Relaxed structures: HgZn4S3Te2

Films of HgZn4S3Te2 with (010) faces were cut to different thicknesses. Each has the bulk's composition, and bare surfaces. Indices refer to the conventional cell of the ordered crystal (Cm). The in-plane lattice was held at the bulk's, and all atoms relaxed.

HgZn4S3Te2 (Cm), relaxed in r2SCAN:
{"group": "Cm", "cell": {"a": 13.415, "b": 4.098, "c": 10.005, "beta": 119.17}, "sites": [["Hg", "2a", 0.421, 0, 0.6248], ["S", "2a", 0.0242, 0, 0.793], ["S", "2a", 0.0895, 0.5, 0.1332], ["S", "2a", 0.3019, 0.5, 0.948], ["Te", "2a", 0.1926, 0, 0.5519], ["Te", "2a", 0.3904, 0, 0.3279], ["Zn", "2a", 0.0995, 0.5, 0.3719], ["Zn", "2a", 0.2083, 0, 0.8263], ["Zn", "2a", 0.2758, 0.5, 0.1659], ["Zn", "2a", 0.4968, 0.5, 0.0071]]}

The (010) surface of HgZn4S3Te2 (Cm), 4.1 Å film, relaxed in HSE06:
20
Lattice="12.2701 0.0068 0 -2.8415 9.6408 0 0 0 15.0336" pbc="T T F"
Te -0.424 4.141 5.816
Te 1.302 8.446 5.825
S 5.305 2.664 6.545
S 10.517 0.454 6.779
Hg -0.631 6.704 6.769
S 6.558 6.364 6.854
Zn 3.7 1.092 6.97
Zn 10.324 2.668 7.324
Zn 4.957 4.787 7.3
Zn 1.533 3.686 7.434
Zn 6.247 8.509 7.6
Zn 2.768 7.485 7.709
Zn -2.599 9.604 7.733
Zn 8.414 5.915 8.064
S 1.844 1.54 8.179
Hg 6.925 1.887 8.265
S 2.961 5.271 8.255
S 10.019 7.488 8.488
Te 8.857 3.629 9.208
Te 4.29 8.964 9.218

The (010) surface of HgZn4S3Te2 (Cm), 4.1 Å film, relaxed in PBEsol:
20
Lattice="12.1235 0.0002 0 -2.8127 9.5221 0 0 0 15.0336" pbc="T T F"
Te -0.405 4.085 5.845
Te 1.273 8.346 5.853
S 5.218 2.641 6.492
S 10.404 0.436 6.746
S 6.482 6.276 6.804
Hg -0.639 6.62 6.836
Zn 3.647 1.087 6.994
Zn 10.205 2.617 7.332
Zn 4.893 4.732 7.291
Zn 1.524 3.63 7.456
Zn 6.179 8.391 7.577
Zn 2.737 7.378 7.702
Zn -2.575 9.493 7.743
Zn 8.302 5.848 8.04
S 1.827 1.515 8.23
Hg 6.829 1.859 8.198
S 2.936 5.197 8.288
S 9.873 7.402 8.541
Te 8.741 3.585 9.18
Te 4.251 8.847 9.189

The (010) surface of HgZn4S3Te2 (Cm), 4.1 Å film, relaxed in r2SCAN:
20
Lattice="12.2166 -0.0031 0 -2.8369 9.595 0 0 0 15.0336" pbc="T T F"
Te -0.425 4.107 5.812
Te 1.302 8.415 5.836
S 5.267 2.661 6.521
S 10.464 0.438 6.788
Hg -0.632 6.666 6.793
S 6.524 6.324 6.858
Zn 3.686 1.093 6.975
Zn 10.282 2.641 7.329
Zn 4.927 4.762 7.302
Zn 1.524 3.657 7.421
Zn 6.214 8.453 7.612
Zn 2.755 7.44 7.705
Zn -2.599 9.561 7.732
Zn 8.375 5.889 8.059
S 1.834 1.528 8.175
Hg 6.895 1.867 8.24
S 2.937 5.237 8.246
S 9.957 7.457 8.512
Te 8.829 3.616 9.198
Te 4.265 8.903 9.222

The (010) surface of HgZn4S3Te2 (Cm), 6.1 Å film, relaxed in HSE06:
30
Lattice="12.2701 0.0068 0 -2.8415 9.6408 0 0 0 17.0672" pbc="T T F"
Te 0.12 4.118 6.14
Te 1.304 8.415 6.185
S 5.05 2.729 6.383
S 11.003 0.297 6.505
S 6.642 6.244 6.544
Zn 10.533 2.486 6.83
Hg -0.695 6.641 6.796
Zn 3.501 1.16 6.929
Zn 6.454 8.487 6.885
Zn 4.83 4.913 6.985
S 1.861 1.485 8.534
Hg 6.364 2.162 8.534
Te 8.82 3.473 8.534
Zn 1.303 3.821 8.534
S 3.15 5.396 8.534
Zn 7.881 5.99 8.534
S 9.842 7.326 8.534
Zn 2.384 7.687 8.534
Te 4.556 9.176 8.534
Zn 9.345 9.636 8.534
Zn 3.501 1.16 10.138
Zn 4.83 4.913 10.082
Zn 10.533 2.486 10.237
Zn 6.454 8.487 10.182
Hg -0.695 6.641 10.271
S 6.642 6.244 10.523
S 11.003 0.297 10.563
S 5.05 2.729 10.684
Te 0.12 4.118 10.927
Te 1.304 8.415 10.882

The (010) surface of HgZn4S3Te2 (Cm), 6.1 Å film, relaxed in PBEsol:
30
Lattice="12.1235 0.0002 0 -2.8127 9.5221 0 0 0 17.0672" pbc="T T F"
Te 0.132 4.05 6.16
Te 1.308 8.313 6.203
S 4.98 2.702 6.364
S 10.886 0.281 6.511
S 6.564 6.156 6.549
Hg -0.682 6.553 6.845
Zn 10.415 2.441 6.888
Zn 6.387 8.374 6.945
Zn 3.475 1.142 6.975
Zn 4.773 4.849 7.032
Zn 12.032 0.01 8.534
S 1.829 1.464 8.534
Hg 6.236 2.149 8.534
Te 8.695 3.44 8.534
Zn 1.271 3.767 8.534
S 3.089 5.322 8.534
Zn 7.764 5.93 8.534
S 9.7 7.247 8.534
Zn 2.329 7.578 8.534
Te 4.476 9.063 8.534
Zn 4.773 4.849 10.035
Zn 3.475 1.142 10.092
Zn 6.387 8.374 10.122
Zn 10.415 2.441 10.179
Hg -0.682 6.553 10.222
S 6.564 6.156 10.518
S 10.886 0.281 10.556
S 4.98 2.702 10.703
Te 0.132 4.05 10.907
Te 1.308 8.313 10.865

The (010) surface of HgZn4S3Te2 (Cm), 6.1 Å film, relaxed in r2SCAN:
30
Lattice="12.2166 -0.0031 0 -2.8369 9.595 0 0 0 17.0672" pbc="T T F"
Te 0.134 4.074 6.145
Te 1.302 8.382 6.191
S 4.998 2.731 6.367
S 10.962 0.281 6.512
S 6.603 6.205 6.551
Hg -0.692 6.594 6.817
Zn 3.49 1.153 6.95
Zn 10.5 2.454 6.863
Zn 6.434 8.433 6.919
Zn 4.799 4.891 7.011
S 1.851 1.469 8.534
Hg 6.306 2.164 8.534
Te 8.784 3.458 8.534
Zn 1.296 3.792 8.534
S 3.118 5.373 8.534
Zn 7.831 5.961 8.534
S 9.772 7.292 8.534
Zn 2.358 7.653 8.534
Te 4.529 9.129 8.534
Zn 9.298 9.586 8.534
Zn 3.49 1.153 10.118
Zn 4.799 4.891 10.056
Zn 6.434 8.433 10.148
Zn 10.5 2.454 10.204
Hg -0.692 6.594 10.25
S 6.603 6.205 10.516
S 10.962 0.281 10.555
S 4.998 2.731 10.7
Te 0.134 4.074 10.922
Te 1.302 8.382 10.876

The (010) surface of HgZn4S3Te2 (Cm), 8.1 Å film, relaxed in HSE06:
40
Lattice="12.2701 0.0068 0 -2.8415 9.6408 0 0 0 19.1007" pbc="T T F"
Te 0.11 4.209 6.072
Te 1.256 8.373 6.138
S 4.958 2.703 6.286
S 11.014 0.35 6.498
S 6.689 6.23 6.527
Zn 10.595 2.547 6.883
Zn 6.534 8.471 6.93
Hg -0.741 6.657 7.013
Zn 3.522 1.083 7.051
Zn 4.933 4.859 7.068
Hg 6.559 2.01 8.054
Zn 1.422 3.807 8.33
Zn 2.511 7.532 8.297
Zn 12.196 0.051 8.484
Te 8.833 3.496 8.539
Zn 7.952 6.023 8.467
S 1.892 1.477 8.632
S 3.274 5.303 8.604
Te 4.631 9.085 8.561
S 9.838 7.398 8.687
S 5.123 2.574 10.414
S 10.829 0.486 10.497
Te -0.083 4.261 10.54
S 6.606 6.301 10.468
Zn 3.238 1.199 10.634
Zn 4.64 4.868 10.617
Te 1.277 8.313 10.562
Zn 10.067 2.715 10.804
Zn 6.137 8.631 10.77
Hg -0.997 6.826 11.047
Zn 0.218 0.035 12.033
Zn 8.237 5.906 12.05
Hg 6.815 1.84 12.087
Zn 1.82 3.647 12.17
Zn 3.039 7.364 12.217
S 1.974 1.406 12.573
S 3.458 5.167 12.603
S 9.672 7.527 12.815
Te 8.812 3.556 12.962
Te 4.825 9.033 13.028

The (010) surface of HgZn4S3Te2 (Cm), 8.1 Å film, relaxed in PBEsol:
40
Lattice="12.1235 0.0002 0 -2.8127 9.5221 0 0 0 19.1007" pbc="T T F"
Te 0.128 4.143 6.107
Te 1.254 8.28 6.173
S 4.876 2.681 6.276
S 10.903 0.325 6.518
S 6.614 6.138 6.542
Zn 10.485 2.495 6.941
Zn 6.469 8.351 6.995
Zn 3.494 1.078 7.105
Zn 4.877 4.793 7.113
Hg -0.717 6.568 7.075
Hg 6.436 1.999 8.085
Zn 2.463 7.428 8.319
Zn 1.397 3.755 8.357
Zn 12.041 0.061 8.508
Te 8.725 3.454 8.549
Zn 7.842 5.948 8.479
S 3.225 5.232 8.623
Te 4.561 8.969 8.577
S 1.862 1.455 8.656
S 9.705 7.311 8.715
S 5.049 2.55 10.386
S 6.517 6.216 10.445
S 10.693 0.471 10.477
Te -0.094 4.208 10.524
Zn 3.186 1.187 10.622
Zn 4.573 4.822 10.593
Te 1.257 8.214 10.551
Zn 6.053 8.516 10.743
Zn 9.931 2.667 10.782
Hg -1.033 6.76 11.016
Zn 0.221 0.032 11.987
Hg 6.751 1.807 12.025
Zn 8.15 5.839 11.996
Zn 1.813 3.59 12.106
Zn 3.017 7.255 12.16
S 1.959 1.377 12.559
S 3.435 5.086 12.583
S 9.531 7.442 12.824
Te 8.722 3.519 12.928
Te 4.783 8.904 12.993

The (010) surface of HgZn4S3Te2 (Cm), 8.1 Å film, relaxed in r2SCAN:
40
Lattice="12.2166 -0.0031 0 -2.8369 9.595 0 0 0 19.1007" pbc="T T F"
Te 0.131 4.169 6.084
Te 1.25 8.343 6.161
S 4.887 2.711 6.265
S 10.977 0.328 6.513
S 6.655 6.187 6.539
Zn 10.571 2.513 6.912
Zn 6.517 8.412 6.967
Zn 3.506 1.083 7.076
Zn 4.903 4.838 7.092
Hg -0.74 6.607 7.057
Hg 6.516 1.997 8.008
Zn 1.42 3.784 8.342
Zn 2.485 7.496 8.314
Zn 12.14 0.045 8.498
Te 8.797 3.475 8.527
Zn 7.908 5.99 8.473
S 1.878 1.465 8.644
S 3.25 5.28 8.613
Te 4.607 9.034 8.565
S 9.773 7.362 8.717
S 5.083 2.566 10.384
S 10.777 0.481 10.488
Te -0.083 4.238 10.536
S 6.568 6.261 10.456
Zn 3.219 1.194 10.628
Zn 4.613 4.844 10.602
Te 1.27 8.274 10.574
Zn 10.012 2.697 10.786
Zn 6.11 8.58 10.758
Hg -1.011 6.796 11.093
Zn 0.213 0.042 12.009
Hg 6.787 1.808 12.043
Zn 8.196 5.878 12.025
Zn 1.827 3.616 12.134
Zn 3.045 7.312 12.189
S 1.965 1.391 12.562
S 3.45 5.127 12.588
S 9.577 7.507 12.836
Te 8.777 3.544 12.94
Te 4.821 8.965 13.017
